Computed properties of Pb2HgS3 (Immm)

This crystal was built from Pb2HgTe3 (Immm; itself made from PbTe by substitution) by replacing Te by S.

Method
GPAW relaxed the cell in PBE, with GPAW's PBE PAW data sets, plane waves to 550 eV, Gaussian smearing of 0.1 eV. A copy was also relaxed with the machine-learned potential PET-OMat-S.

Computing times, on virtual CPUs of a shared server
Method | k-points | One run
PBE (GPAW) | 8×8×8 | 2.5 min on 8 CPUs
SCAN (VASP) | 8×8×8 | not given
PET-OMat-S | n/a | under 1 s on 1 CPU
One run is the wall time to compute the 6-atom cell from scratch, at fixed geometry with those k-points, plus any analysis of its bands, orbitals and charges, which differs between methods.

A machine-learned potential finds that this structure, once disturbed, distorts and gains at least 61 meV per atom. The formation energy's elemental references include the S8 molecule.

Structure
data_Pb2HgS3
_symmetry_space_group_name_H-M 'Immm'
_symmetry_Int_Tables_number 71
_cell_length_a 4.115
_cell_length_b 5.988
_cell_length_c 12.302
_cell_angle_alpha 90
_cell_angle_beta 90
_cell_angle_gamma 90
loop_
_atom_site_label
_atom_site_fract_x
_atom_site_fract_y
_atom_site_fract_z
S1 0 0 0
S2 0 0 0.348
Hg1 0 0.5 0
Pb1 0.5 0 0.1658

Hg has 6 S at 2.78 to 2.99 Å; Pb has 6 S at 2.90 to 3.04 Å.

Properties
Property | Method and value
Formation energy (eV/atom) | PBE gives −0.357, PET-OMat-S gives −0.335
Volume per atom (Å³) | PBE gives 25.26, PET-OMat-S gives 25.32
Highest TO phonon at Γ (cm⁻¹) | PET-OMat-S gives 214

It has no band gap in PBE. Local-orbital LDA in the program CP2K disagrees on the volume per atom, giving 23.00 Å³.

Stability
At 0 K, local-orbital LDA in the program CP2K finds it unstable, with imaginary vibration at the zone centre (down to 26i cm⁻¹).